Cu2ZrN2 (P-3m1)

This crystal was modelled from Cu2ZrP2 (P-3m1) by replacing P by N.

How was it computed?
PBEsol: plane-wave DFT (VASP), gave the structure
PET-OMAD-S: machine-learned potential, relaxed for itself

Computing times, on virtual CPUs of a shared server
Method | k-points | One run
PBEsol (VASP) | 14×14×7 | 2.7 min on 1 CPU
PET-OMAD-S | n/a | under 1 s on 1 CPU
One run is the wall time to compute the 5-atom cell from scratch, at fixed geometry with those k-points, plus any analysis of its bands, orbitals and charges, which differs between methods.

A machine-learned potential finds that this structure, once disturbed, distorts and gains at least 81 meV per atom. The density of states is a broadened average over interpolated bands, and can be 20% or more from the value at the Fermi level itself. The orbitals' densities at the program's own Fermi level add up to more than the PBEsol density of states. Two such values in three are over 10% too low, and some by half.

Where are the atoms?
data_Cu2ZrN2
_symmetry_space_group_name_H-M 'P-3m1'
_symmetry_Int_Tables_number 164
_cell_length_a 3.292
_cell_length_b 3.292
_cell_length_c 5.735
_cell_angle_alpha 90
_cell_angle_beta 90
_cell_angle_gamma 120
loop_
_atom_site_label
_atom_site_fract_x
_atom_site_fract_y
_atom_site_fract_z
N1 0.3333 0.6667 0.2104
Cu1 0.6667 0.3333 0.358
Zr1 0 0 0

What does the calculation predict?
Formation energy (eV/atom): PBEsol gives −0.532, PET-OMAD-S gives −0.520
Volume per atom (Å³): PBEsol gives 10.76, PET-OMAD-S gives 10.77
Bulk modulus (GPa): PET-OMAD-S gives 178
Density of states at E_F (states/eV per atom): PBEsol gives 0.02

It has no band gap in PBEsol, and the states at the Fermi level are mainly Cu d and N p.

What is known of its stability?
At 0 K, PET-OMAD-S finds it unstable, with imaginary vibration in a supercell of 20 atoms (down to 66i cm⁻¹).